Relaxed structures: WSi2

The amount of Ru in WSi2 was varied, by putting it in place of one Si atom in cells of 54, 27 and 9 atoms. In each cell the atoms and the lattice relaxed.

Ru substituting for Si in WSi2 (P6222), 2.78% Ru, relaxed in r2SCAN (our DFT code):
54
Lattice="0 7.9979 0 -6.9353 -3.999 -0.0196 0.038 0 13.0817" pbc="T T T"
Si -4.625 1.301 -0.007
Ru 0 1.308 0
Si -2.179 2.624 0.009
W -4.518 3.933 0.045
W 0 4.097 0
Si 0 6.857 0
Si -3.481 -0.658 2.143
Si -1.092 0.656 2.063
Si -5.811 3.363 2.132
Si -5.717 0.672 2.165
W -3.427 1.991 2.18
Si -1.129 3.323 2.157
Si -3.385 4.642 2.187
W -1.125 5.997 2.184
W -5.717 -1.978 2.267
Si -1.105 -0.635 4.329
Si -3.457 0.646 4.339
Si -3.421 3.343 4.346
Si -5.793 4.631 4.345
Si -1.153 4.64 4.345
Si -5.711 -0.626 4.363
W -5.752 2.006 4.355
W -1.133 1.988 4.351
W -3.431 6.003 4.363
Si -4.598 -1.313 6.539
W -2.294 0.006 6.535
Si -4.61 1.3 6.529
Si 0.019 1.311 6.541
Si -2.3 2.686 6.523
W -4.603 4.005 6.527
W 0.019 3.984 6.541
Si -2.287 5.299 6.534
Si 0.019 6.702 6.541
W -5.764 -2.011 8.711
Si -3.476 -0.656 8.716
Si -5.744 0.641 8.717
Si -1.104 0.632 8.717
W -3.466 2.004 8.699
Si -5.792 3.364 8.733
Si -1.186 3.373 8.699
Si -3.44 4.645 8.723
W -1.145 6.005 8.707
W -1.18 2.021 10.795
W -3.471 -2.008 10.882
Si -5.769 -0.676 10.905
Si -1.086 -0.636 10.93
Si -3.513 0.643 10.875
W -5.772 1.998 10.878
Si -3.417 3.341 10.92
Si -1.18 4.671 10.897
Si -5.805 -3.343 10.999
W -2.379 -0.066 13.017
Si -4.718 -1.375 13.053
Si -2.272 5.3 13.069

Ru substituting for Si in WSi2 (P6222), 2.78% Ru, relaxed in PBEsol (our DFT code):
54
Lattice="0 7.9913 0 -6.9263 -3.9956 -0.0192 0.0374 0 13.071" pbc="T T T"
Si -4.619 1.303 -0.007
Ru 0 1.312 0
Si -2.172 2.619 0.008
W -4.515 3.931 0.043
W 0 4.097 0
Si 0 6.848 0
Si -3.474 -0.658 2.141
Si -1.088 0.657 2.063
Si -5.798 3.356 2.136
Si -5.712 0.67 2.163
W -3.423 1.992 2.177
Si -1.126 3.323 2.158
Si -3.384 4.639 2.184
W -1.124 5.991 2.185
W -5.71 -1.98 2.267
Si -1.106 -0.635 4.325
Si -3.452 0.647 4.334
W -1.133 1.985 4.347
Si -3.418 3.34 4.342
Si -5.784 4.629 4.344
Si -1.151 4.637 4.343
Si -5.705 -0.627 4.36
W -5.744 2.003 4.354
W -3.427 5.999 4.36
Si -4.592 -1.313 6.534
W -2.292 0.006 6.529
Si -4.604 1.299 6.524
Si 0.019 1.311 6.536
Si -2.297 2.683 6.518
W -4.597 4.002 6.523
W 0.019 3.979 6.536
Si -2.285 5.295 6.528
Si 0.019 6.695 6.536
W -5.756 -2.011 8.705
Si -3.471 -0.656 8.71
Si -5.738 0.642 8.709
Si -1.105 0.633 8.708
W -3.462 2.003 8.692
Si -5.783 3.36 8.726
Si -1.184 3.368 8.692
Si -3.437 4.643 8.718
W -1.144 5.999 8.697
W -1.178 2.016 10.785
W -3.465 -2.004 10.875
Si -5.763 -0.673 10.894
Si -1.091 -0.639 10.916
Si -3.505 0.644 10.867
W -5.765 1.995 10.867
Si -3.415 3.337 10.911
Si -1.177 4.666 10.889
Si -5.801 -3.339 10.989
Si -4.717 -1.376 13.044
W -2.373 -0.065 13.008
Si -2.27 5.298 13.059

Ru substituting for Si in WSi2 (P6222), 2.78% Ru, relaxed in r2SCAN+SOC (our DFT code):
54
Lattice="0 7.9962 0 -6.9338 -3.9981 -0.0204 0.0396 0 13.0801" pbc="T T T"
Si -4.624 1.301 -0.007
Ru 0 1.31 0
Si -2.176 2.622 0.009
W -4.515 3.93 0.043
W 0 4.101 0
Si 0 6.857 0
Si -3.48 -0.658 2.142
Si -1.091 0.656 2.062
Si -5.808 3.364 2.131
Si -5.716 0.671 2.164
W -3.426 1.991 2.18
Si -1.127 3.321 2.157
Si -3.385 4.64 2.186
W -1.125 5.995 2.184
W -5.715 -1.978 2.27
Si -1.104 -0.635 4.327
Si -3.456 0.646 4.338
Si -3.419 3.343 4.345
Si -5.792 4.629 4.344
Si -1.152 4.639 4.345
Si -5.708 -0.625 4.363
W -5.75 2.004 4.354
W -1.133 1.987 4.351
W -3.429 6.003 4.362
Si -4.596 -1.312 6.538
W -2.293 0.006 6.535
Si -4.608 1.3 6.527
Si 0.02 1.31 6.54
Si -2.298 2.686 6.522
W -4.601 4.004 6.525
W 0.02 3.984 6.54
Si -2.286 5.298 6.533
Si 0.02 6.701 6.54
W -5.762 -2.011 8.709
Si -3.476 -0.655 8.715
Si -5.742 0.641 8.715
Si -1.102 0.631 8.716
W -3.465 2.005 8.697
Si -5.79 3.363 8.732
Si -1.186 3.373 8.697
Si -3.439 4.644 8.722
W -1.144 6.002 8.706
W -1.179 2.02 10.789
W -3.469 -2.007 10.88
Si -5.767 -0.677 10.903
Si -1.086 -0.635 10.929
Si -3.51 0.642 10.874
W -5.769 1.997 10.876
Si -3.414 3.34 10.917
Si -1.178 4.669 10.895
Si -5.804 -3.342 10.998
W -2.379 -0.068 13.017
Si -4.719 -1.376 13.051
Si -2.271 5.299 13.067

Ru substituting for Si in WSi2 (P6222), 5.56% Ru, relaxed in r2SCAN (our DFT code):
27
Lattice="-6.967 4.0243 -0.0259 0 -8.0487 0 4.6702 0 6.5277" pbc="T T T"
Ru 0 -6.748 0
Si -2.164 -5.415 0.027
W -4.557 -4.099 0.025
W 0 -3.925 0
Si 0 -1.176 0
Si -4.641 1.304 -0.013
Si -3.538 -0.624 2.109
Si -1.107 0.655 2.073
Si -1.155 -4.667 2.181
Si -3.409 -3.402 2.162
Si 1.197 -3.367 2.188
W -1.153 -2.024 2.185
Si 1.113 -0.638 2.153
W -3.469 2.017 2.164
W 1.201 -6.011 2.279
W -3.498 -1.987 4.223
W 1.172 -2.007 4.338
Si -1.142 -0.642 4.321
Si 1.112 0.622 4.34
Si -3.494 0.657 4.313
W -1.144 2.001 4.317
Si -3.41 3.386 4.349
Si 1.241 -4.648 4.393
Si -1.19 -3.369 4.429
Si 2.344 -2.72 6.515
Si -0.133 -1.39 6.475
W 2.261 -0.075 6.477

Ru substituting for Si in WSi2 (P6222), 5.56% Ru, relaxed in PBEsol (our DFT code):
27
Lattice="-6.9527 4.0196 -0.0258 0 -8.0392 0 4.6605 0 6.5253" pbc="T T T"
Ru 0 -6.735 0
Si -2.159 -5.41 0.024
W -4.552 -4.092 0.023
W 0 -3.919 0
Si 0 -1.177 0
Si -4.632 1.304 -0.014
Si -3.528 -0.627 2.108
Si -1.103 0.656 2.074
Si -1.151 -4.661 2.182
Si -3.407 -3.395 2.159
Si 1.192 -3.362 2.188
W -1.149 -2.023 2.185
Si 1.117 -0.642 2.157
W -3.463 2.016 2.16
W 1.195 -6.006 2.278
W -3.487 -1.986 4.222
W 1.171 -2.004 4.34
Si -1.142 -0.641 4.318
Si 1.115 0.625 4.341
Si -3.484 0.657 4.311
W -1.143 1.997 4.315
Si -3.409 3.378 4.343
Si 1.236 -4.646 4.392
Si -1.189 -3.363 4.426
Si 2.34 -2.716 6.513
Si -0.134 -1.391 6.475
W 2.26 -0.072 6.476

Ru substituting for Si in WSi2 (P6222), 5.56% Ru, relaxed in r2SCAN+SOC (our DFT code):
27
Lattice="-6.9665 4.0232 -0.0275 0 -8.0464 0 4.6713 0 6.5288" pbc="T T T"
Ru 0 -6.742 0
Si -2.16 -5.416 0.027
W -4.553 -4.099 0.024
W 0 -3.918 0
Si 0 -1.169 0
Si -4.641 1.304 -0.014
Si -3.539 -0.625 2.106
Si -1.105 0.654 2.071
Si -1.153 -4.666 2.181
Si -3.407 -3.402 2.16
Si 1.197 -3.367 2.188
W -1.152 -2.023 2.185
Si 1.114 -0.637 2.153
W -3.467 2.016 2.164
W 1.201 -6.01 2.282
W -3.496 -1.987 4.219
W 1.171 -2.007 4.337
Si -1.142 -0.643 4.321
Si 1.112 0.621 4.342
Si -3.492 0.656 4.313
W -1.144 2 4.317
Si -3.41 3.386 4.349
Si 1.244 -4.648 4.395
Si -1.19 -3.369 4.43
Si 2.346 -2.719 6.515
Si -0.135 -1.393 6.475
W 2.258 -0.076 6.478

Ru substituting for Si in WSi2 (P6222), 16.7% Ru, relaxed in r2SCAN (our DFT code):
9
Lattice="4.6347 0 0.0616 -2.3174 4.0446 -0.0308 0.0881 0 6.5901" pbc="T T T"
Ru 0 1.335 0
Si 2.317 2.713 0.031
W 0 4.036 0
Si -1.166 3.406 2.14
Si 3.589 0.63 2.205
W 1.219 2.033 2.321
W 3.504 2.033 4.331
Si 1.134 0.63 4.447
Si 1.254 3.406 4.45

Ru substituting for Si in WSi2 (P6222), 16.7% Ru, relaxed in PBEsol (our DFT code):
9
Lattice="4.6194 0 0.0639 -2.3097 4.038 -0.032 0.0912 0 6.5859" pbc="T T T"
Ru 0 1.341 0
Si 2.31 2.708 0.032
W 0 4.035 0
Si -1.157 3.395 2.141
Si 3.573 0.632 2.203
W 1.212 2.026 2.318
W 3.499 2.026 4.332
Si 1.138 0.632 4.447
Si 1.248 3.395 4.444

Ru substituting for Si in WSi2 (P6222), 16.7% Ru, relaxed in LDA (VASP):
9
Lattice="4.6017 0 0.0633 -2.3008 4.0237 -0.0317 0.0903 0 6.5632" pbc="T T T"
Ru 0 1.338 0
Si 2.301 2.697 0.032
W 0 4.023 0
Si -1.152 3.382 2.134
Si 3.558 0.63 2.196
W 1.206 2.018 2.308
W 3.486 2.018 4.319
Si 1.134 0.63 4.431
Si 1.243 3.382 4.429

Ru substituting for Si in WSi2 (P6222), 16.7% Ru, relaxed in r2SCAN+SOC (our DFT code):
9
Lattice="4.631 0 0.0668 -2.3155 4.0438 -0.0334 0.0954 0 6.5932" pbc="T T T"
Ru 0 1.346 0
Si 2.316 2.72 0.033
W 0 4.043 0
Si -1.161 3.401 2.141
Si 3.591 0.626 2.207
W 1.222 2.028 2.325
W 3.505 2.028 4.335
Si 1.135 0.626 4.453
Si 1.256 3.401 4.452
